Relaxed structures: SnO

A uniaxial stress strained SnO along [100]. Positive strain is tensile. The atoms and the rest of the lattice relaxed, so that the only stress is the imposed one.

SnO (Pca21), relaxed in LDA (Quantum ESPRESSO):
{"group": "Pca2_1", "cell": {"a": 5.215, "b": 5.453, "c": 4.923}, "sites": [["O", "4a", 0.1181, 0.114, 0.3772], ["Sn", "4a", 0.0136, 0.2386, 0.9887]]}

SnO (Pca21), relaxed in SCAN+rVV10 (VASP):
{"group": "Pca2_1", "cell": {"a": 5.32, "b": 5.587, "c": 5.051}, "sites": [["O", "4a", 0.1268, 0.1037, 0.3702], ["Sn", "4a", 0.0171, 0.2321, 0.9957]]}

SnO (Pca21), -1.5% uniaxial strain along [100], relaxed in r2SCAN+rVV10 (VASP):
{"group": "Pca2_1", "cell": {"a": 5.259, "b": 5.624, "c": 5.069}, "sites": [["O", "4a", 0.1234, 0.1046, 0.3707], ["Sn", "4a", 0.0168, 0.2314, 0.9952]]}

SnO (Pca21), -1.5% uniaxial strain along [100], relaxed in rev-vdW-DF2 (VASP):
{"group": "Pca2_1", "cell": {"a": 5.312, "b": 5.684, "c": 5.098}, "sites": [["O", "4a", 0.1181, 0.11, 0.3743], ["Sn", "4a", 0.0167, 0.2305, 0.9916]]}

SnO (Pca21), -1.5% uniaxial strain along [100], relaxed in SCAN+rVV10 (VASP):
{"group": "Pca2_1", "cell": {"a": 5.24, "b": 5.598, "c": 5.056}, "sites": [["O", "4a", 0.1234, 0.1053, 0.3708], ["Sn", "4a", 0.0158, 0.2331, 0.9951]]}

SnO (Pca21), +1.5% uniaxial strain along [100], relaxed in r2SCAN+rVV10 (VASP):
{"group": "Pca2_1", "cell": {"a": 5.419, "b": 5.597, "c": 5.065}, "sites": [["O", "4a", 0.1279, 0.1001, 0.3699], ["Sn", "4a", 0.0231, 0.2305, 0.996]]}

SnO (Pca21), +1.5% uniaxial strain along [100], relaxed in rev-vdW-DF2 (VASP):
{"group": "Pca2_1", "cell": {"a": 5.474, "b": 5.658, "c": 5.104}, "sites": [["O", "4a", 0.1233, 0.1054, 0.3729], ["Sn", "4a", 0.0231, 0.2295, 0.993]]}

SnO (Pca21), +1.5% uniaxial strain along [100], relaxed in SCAN+rVV10 (VASP):
{"group": "Pca2_1", "cell": {"a": 5.4, "b": 5.565, "c": 5.058}, "sites": [["O", "4a", 0.1296, 0.1011, 0.3692], ["Sn", "4a", 0.0201, 0.2319, 0.9967]]}

SnO (Pca21), +3% uniaxial strain along [100], relaxed in r2SCAN+rVV10 (VASP):
{"group": "Pca2_1", "cell": {"a": 5.499, "b": 5.583, "c": 5.07}, "sites": [["O", "4a", 0.1298, 0.0973, 0.3692], ["Sn", "4a", 0.0268, 0.2301, 0.9967]]}

SnO (Pca21), +3% uniaxial strain along [100], relaxed in rev-vdW-DF2 (VASP):
{"group": "Pca2_1", "cell": {"a": 5.555, "b": 5.645, "c": 5.109}, "sites": [["O", "4a", 0.1255, 0.1026, 0.3721], ["Sn", "4a", 0.0266, 0.2289, 0.9938]]}

SnO (Pca21), +3% uniaxial strain along [100], relaxed in LDA (Quantum ESPRESSO):
{"group": "Pca2_1", "cell": {"a": 5.371, "b": 5.422, "c": 4.925}, "sites": [["O", "4a", 0.1231, 0.1101, 0.376], ["Sn", "4a", 0.0198, 0.2379, 0.9899]]}

SnO (Pca21), +3% uniaxial strain along [100], relaxed in SCAN+rVV10 (VASP):
{"group": "Pca2_1", "cell": {"a": 5.48, "b": 5.574, "c": 5.055}, "sites": [["O", "4a", 0.1304, 0.0986, 0.3694], ["Sn", "4a", 0.0243, 0.2302, 0.9965]]}

SnO (Pca21), +3% uniaxial strain along [100], other dimensions held, relaxed in r2SCAN+rVV10 (VASP):
{"group": "Pca2_1", "cell": {"a": 5.499, "b": 5.611, "c": 5.064}, "sites": [["O", "4a", 0.1291, 0.0974, 0.3697], ["Sn", "4a", 0.0269, 0.2291, 0.9962]]}

SnO (Pca21), +3% uniaxial strain along [100], other dimensions held, relaxed in rev-vdW-DF2 (VASP):
{"group": "Pca2_1", "cell": {"a": 5.555, "b": 5.672, "c": 5.098}, "sites": [["O", "4a", 0.1248, 0.1028, 0.3728], ["Sn", "4a", 0.0265, 0.2281, 0.9931]]}

SnO (Pca21), +3% uniaxial strain along [100], other dimensions held, relaxed in SCAN+rVV10 (VASP):
{"group": "Pca2_1", "cell": {"a": 5.48, "b": 5.588, "c": 5.052}, "sites": [["O", "4a", 0.1299, 0.099, 0.3698], ["Sn", "4a", 0.0243, 0.2297, 0.9961]]}
